Relaxed structures: CO2

In CO2, every O atom was replaced by S, Se or Te. Each began in the structure of CO2, and the atoms and the lattice relaxed within its symmetry.

CO2 (P42/mnm), relaxed in r2SCAN+D3(BJ) (VASP):
{"group": "P4_2/mnm", "cell": {"a": 4.198, "c": 4.608}, "sites": [["C", "2a", 0, 0, 0], ["O", "4f", 0.1966, 0.1966, 0]]}

CO2 (P42/mnm), relaxed in rev-vdW-DF2 (VASP):
{"group": "P4_2/mnm", "cell": {"a": 4.281, "c": 4.662}, "sites": [["C", "2a", 0, 0, 0], ["O", "4f", 0.194, 0.194, 0]]}

CO2 (P42/mnm), relaxed in optPBE-vdW (VASP):
{"group": "P4_2/mnm", "cell": {"a": 4.283, "c": 4.78}, "sites": [["C", "2a", 0, 0, 0], ["O", "4f", 0.1942, 0.1942, 0]]}

CS2 (P42/mnm), relaxed in r2SCAN+D3(BJ) (VASP):
{"group": "P4_2/mnm", "cell": {"a": 5.241, "c": 5.819}, "sites": [["C", "2a", 0, 0, 0], ["S", "4f", 0.2087, 0.2087, 0]]}

CS2 (P42/mnm), relaxed in rev-vdW-DF2 (VASP):
{"group": "P4_2/mnm", "cell": {"a": 5.219, "c": 5.786}, "sites": [["C", "2a", 0, 0, 0], ["S", "4f", 0.2108, 0.2108, 0]]}

CS2 (P42/mnm), relaxed in optPBE-vdW (VASP):
{"group": "P4_2/mnm", "cell": {"a": 5.309, "c": 6.004}, "sites": [["C", "2a", 0, 0, 0], ["S", "4f", 0.2076, 0.2076, 0]]}

CSe2 (P42/mnm), relaxed in r2SCAN+D3(BJ) (VASP) (doubtful):
{"group": "P4_2/mnm", "cell": {"a": 5.775, "c": 5.567}, "sites": [["C", "2a", 0, 0, 0], ["Se", "4f", 0.2073, 0.2073, 0]]}

CSe2 (P42/mnm), relaxed in rev-vdW-DF2 (VASP):
{"group": "P4_2/mnm", "cell": {"a": 5.793, "c": 5.448}, "sites": [["C", "2a", 0, 0, 0], ["Se", "4f", 0.2085, 0.2085, 0]]}

CSe2 (P42/mnm), relaxed in optPBE-vdW (VASP):
{"group": "P4_2/mnm", "cell": {"a": 5.958, "c": 5.611}, "sites": [["C", "2a", 0, 0, 0], ["Se", "4f", 0.2033, 0.2033, 0]]}

CTe2 (P42/mnm), unstable to distortion according to a learned potential, relaxed in r2SCAN+D3(BJ) (VASP):
{"group": "P4_2/mnm", "cell": {"a": 6.879, "c": 4.618}, "sites": [["C", "2a", 0, 0, 0], ["Te", "4f", 0.1958, 0.1958, 0]]}

CTe2 (P42/mnm), unstable to distortion according to a learned potential, relaxed in rev-vdW-DF2 (VASP):
{"group": "P4_2/mnm", "cell": {"a": 6.781, "c": 4.576}, "sites": [["C", "2a", 0, 0, 0], ["Te", "4f", 0.2007, 0.2007, 0]]}

CTe2 (P42/mnm), unstable to distortion according to a learned potential, relaxed in optPBE-vdW (VASP):
{"group": "P4_2/mnm", "cell": {"a": 7.055, "c": 4.708}, "sites": [["C", "2a", 0, 0, 0], ["Te", "4f", 0.1933, 0.1933, 0]]}
